Hf2GeSiO8 (C2)

Hf2GeSiO8 was built from Sn2GeSiO8 (C2; itself made from SiO2 by substitution) by replacing Sn by Hf.

PBEsol: plane-wave DFT (VASP), gave the structure
HSE06@PBE: hybrid DFT (GPAW), at the PBEsol geometry
MACE-MPA-0: machine-learned potential, relaxed for itself

Computing times, on virtual CPUs of a shared server
Method | k-points | One run
PBEsol (VASP) | 5×5×4 | not given
SCAN (GPAW) | 5×5×4 | 39 min on 8 CPUs
HSE06@PBE (GPAW) | 3×3×2 | 3.9 min on 4 CPUs
MACE-MPA-0 | n/a | under 1 s on 1 CPU
One run is the wall time to compute the 12-atom cell from scratch, at fixed geometry with those k-points, plus any analysis of its bands, orbitals and charges, which differs between methods.

An atom moved by 1.2 Å as the cell relaxed, so its bonds may not be those that it was built with.

Property | Method and value
Band gap (eV) | PBEsol gives 4.66, HSE06@PBE gives 6.25
Formation energy (eV/atom) | PBEsol gives −2.816, MACE-MPA-0 gives −2.906
Volume per atom (Å³) | PBEsol gives 23.75, MACE-MPA-0 gives 21.95
Harmonic-mean electron mass (m_e) | PBEsol gives 0.704
Highest TO phonon at Γ (cm⁻¹) | MACE-MPA-0 gives 977

In PBEsol the gap is nearly direct; the valence edge is mainly O p.

At 0 K, local-orbital PBE in the program CP2K finds it unstable, with imaginary vibration at the zone centre (down to 64i cm⁻¹).

The crystal is monoclinic (C2). Its primitive cell in extended XYZ format, in Å:
12
Lattice="0.0157 -4.1491 4.1416 0.0157 4.1491 4.1416 -8.2933 0 0.0189" pbc="T T T"
O -3.192 2.937 5.089
O -7.104 -2.981 3.347
O -5.07 2.937 3.213
O -0.826 -0.996 2.993
O -1.158 -2.981 4.955
O -3.21 1.044 3.196
O -7.436 -0.996 5.309
O -5.052 1.044 5.106
Si -4.131 1.991 4.151
Ge 0.016 -1.991 4.142
Hf -6.135 -0.004 6.308
Hf -2.127 -0.004 1.994

Hf has 4 O at 1.92 to 1.93 Å; Si has 4 O at 1.63 Å; Ge has 4 O at 1.74 Å.